Relaxed structures: Sn2GeSi

One point defect at a time was put into Sn2GeSi: Ge vacancy (next to 3 Si and 1 Sn); Sn-on-Ge antisite (next to 1 Si and 3 Sn); Sn vacancy (next to 4 Sn). The perfect cell has 32 atoms. Its lattice was held, and the atoms relaxed.

Sn2GeSi (P3m1), relaxed in r2SCAN:
{"group": "P3m1", "cell": {"a": 4.272, "c": 14.169}, "sites": [["Ge", "1a", 0, 0, 0.594], ["Ge", "1c", "2/3", "1/3", 0.3411], ["Si", "1b", "1/3", "2/3", 0.6427], ["Si", "1c", "2/3", "1/3", 0.17], ["Sn", "1a", 0, 0, 0.1087], ["Sn", "1a", 0, 0, 0.4065], ["Sn", "1a", 0, 0, 0.9101], ["Sn", "1b", "1/3", "2/3", 0.8268]]}

Sn2GeSi (P3m1), relaxed in PBEsol:
{"group": "P3m1", "cell": {"a": 4.254, "c": 14.131}, "sites": [["Ge", "1a", 0, 0, 0.6586], ["Ge", "1b", "1/3", "2/3", 0.4053], ["Si", "1a", 0, 0, 0.8297], ["Si", "1c", "2/3", "1/3", 0.3588], ["Sn", "1b", "1/3", "2/3", 0.089], ["Sn", "1b", "1/3", "2/3", 0.5929], ["Sn", "1b", "1/3", "2/3", 0.8908], ["Sn", "1c", "2/3", "1/3", 0.1749]]}

A neutral Ge vacancy (next to 3 Si and 1 Sn) in Sn2GeSi (P3m1), 32-atom cell, relaxed in r2SCAN:
{"group": "P3m1", "cell": {"a": 8.544, "c": 14.169}, "sites": [["Ge", "1b", "1/3", "2/3", 0.6606], ["Ge", "3d", 0.0037, 0.5019, 0.4138], ["Ge", "3d", 0.3045, 0.1522, 0.6556], ["Si", "1b", "1/3", "2/3", 0.8319], ["Si", "1c", "2/3", "1/3", 0.3643], ["Si", "3d", 0.1699, 0.3398, 0.3703], ["Si", "3d", 0.3321, 0.1661, 0.8275], ["Sn", "1a", 0, 0, 0.0949], ["Sn", "1a", 0, 0, 0.4491], ["Sn", "1a", 0, 0, 0.8947], ["Sn", "1c", "2/3", "1/3", 0.1793], ["Sn", "3d", 0.0026, 0.5013, 0.0942], ["Sn", "3d", 0.1657, 0.3314, 0.1846], ["Sn", "3d", 0.5001, 0.0002, 0.8928], ["Sn", "3d", 0.5026, 0.0052, 0.6013]]}

A neutral Ge vacancy (next to 3 Si and 1 Sn) in Sn2GeSi (P3m1), 32-atom cell, relaxed in PBEsol:
{"group": "P3m1", "cell": {"a": 8.508, "c": 14.131}, "sites": [["Ge", "1b", "1/3", "2/3", 0.6572], ["Ge", "3d", 0.0026, 0.5013, 0.4162], ["Ge", "3d", 0.2809, 0.1405, 0.6507], ["Si", "1b", "1/3", "2/3", 0.8291], ["Si", "1c", "2/3", "1/3", 0.3657], ["Si", "3d", 0.1698, 0.3396, 0.3735], ["Si", "3d", 0.3291, 0.1645, 0.8241], ["Sn", "1a", 0, 0, 0.0954], ["Sn", "1a", 0, 0, 0.455], ["Sn", "1a", 0, 0, 0.8956], ["Sn", "1c", "2/3", "1/3", 0.1804], ["Sn", "3d", 0.0029, 0.5014, 0.0924], ["Sn", "3d", 0.1659, 0.3319, 0.1871], ["Sn", "3d", 0.5005, 0.001, 0.89], ["Sn", "3d", 0.5064, 0.0128, 0.6047]]}

A neutral Sn-on-Ge antisite (next to 1 Si and 3 Sn) in Sn2GeSi (P3m1), 32-atom cell, relaxed in r2SCAN:
{"group": "P3m1", "cell": {"a": 8.544, "c": 14.169}, "sites": [["Ge", "1c", "2/3", "1/3", 0.4058], ["Ge", "3d", 0.0002, 0.5001, 0.6586], ["Ge", "3d", 0.1679, 0.3358, 0.4038], ["Si", "1a", 0, 0, 0.8413], ["Si", "1b", "1/3", "2/3", 0.3549], ["Si", "3d", 0.0005, 0.5002, 0.8297], ["Si", "3d", 0.334, 0.167, 0.3572], ["Sn", "1a", 0, 0, 0.6601], ["Sn", "1b", "1/3", "2/3", 0.1731], ["Sn", "1c", "2/3", "1/3", 0.089], ["Sn", "1c", "2/3", "1/3", 0.5932], ["Sn", "1c", "2/3", "1/3", 0.8906], ["Sn", "3d", 0.167, 0.334, 0.0912], ["Sn", "3d", 0.1682, 0.3363, 0.8937], ["Sn", "3d", 0.1725, 0.3451, 0.59], ["Sn", "3d", 0.3342, 0.1671, 0.1732]]}

A neutral Sn-on-Ge antisite (next to 1 Si and 3 Sn) in Sn2GeSi (P3m1), 32-atom cell, relaxed in PBEsol:
{"group": "P3m1", "cell": {"a": 8.508, "c": 14.131}, "sites": [["Ge", "1c", "2/3", "1/3", 0.4051], ["Ge", "3d", 0.0001, 0.5001, 0.6584], ["Ge", "3d", 0.1678, 0.3357, 0.4028], ["Si", "1a", 0, 0, 0.8413], ["Si", "1b", "1/3", "2/3", 0.3566], ["Si", "3d", 0.0005, 0.5002, 0.8294], ["Si", "3d", 0.3341, 0.1671, 0.3587], ["Sn", "1a", 0, 0, 0.6601], ["Sn", "1b", "1/3", "2/3", 0.1748], ["Sn", "1c", "2/3", "1/3", 0.0881], ["Sn", "1c", "2/3", "1/3", 0.5925], ["Sn", "1c", "2/3", "1/3", 0.89], ["Sn", "3d", 0.167, 0.3341, 0.0905], ["Sn", "3d", 0.1683, 0.3366, 0.8933], ["Sn", "3d", 0.1726, 0.3451, 0.5891], ["Sn", "3d", 0.3345, 0.1672, 0.1749]]}

A neutral Sn vacancy (next to 4 Sn) in Sn2GeSi (P3m1), 32-atom cell, relaxed in r2SCAN:
{"group": "P3m1", "cell": {"a": 8.544, "c": 14.169}, "sites": [["Ge", "1a", 0, 0, 0.4097], ["Ge", "1b", "1/3", "2/3", 0.6587], ["Ge", "3d", 0.0002, 0.5001, 0.4018], ["Ge", "3d", 0.3335, 0.1668, 0.6623], ["Si", "1b", "1/3", "2/3", 0.8297], ["Si", "1c", "2/3", "1/3", 0.353], ["Si", "3d", 0.164, 0.328, 0.3521], ["Si", "3d", 0.3225, 0.1613, 0.8339], ["Sn", "1a", 0, 0, 0.5963], ["Sn", "1a", 0, 0, 0.9183], ["Sn", "1c", "2/3", "1/3", 0.1677], ["Sn", "3d", 0.0169, 0.5084, 0.093], ["Sn", "3d", 0.1305, 0.2609, 0.1656], ["Sn", "3d", 0.5005, 0.0011, 0.5915], ["Sn", "3d", 0.5014, 0.0028, 0.8922]]}

A neutral Sn vacancy (next to 4 Sn) in Sn2GeSi (P3m1), 32-atom cell, relaxed in PBEsol:
{"group": "P3m1", "cell": {"a": 8.508, "c": 14.131}, "sites": [["Ge", "1b", "1/3", "2/3", 0.4084], ["Ge", "1c", "2/3", "1/3", 0.6581], ["Ge", "3d", 0.1667, 0.3334, 0.6635], ["Ge", "3d", 0.3336, 0.1668, 0.4003], ["Si", "1a", 0, 0, 0.3518], ["Si", "1c", "2/3", "1/3", 0.8294], ["Si", "3d", 0.0054, 0.5027, 0.3512], ["Si", "3d", 0.1734, 0.3467, 0.8357], ["Sn", "1a", 0, 0, 0.1658], ["Sn", "1b", "1/3", "2/3", 0.5957], ["Sn", "1b", "1/3", "2/3", 0.9249], ["Sn", "3d", 0.0811, 0.5405, 0.1645], ["Sn", "3d", 0.3308, 0.1654, 0.8928], ["Sn", "3d", 0.3318, 0.1659, 0.5907], ["Sn", "3d", 0.3592, 0.1796, 0.0935]]}
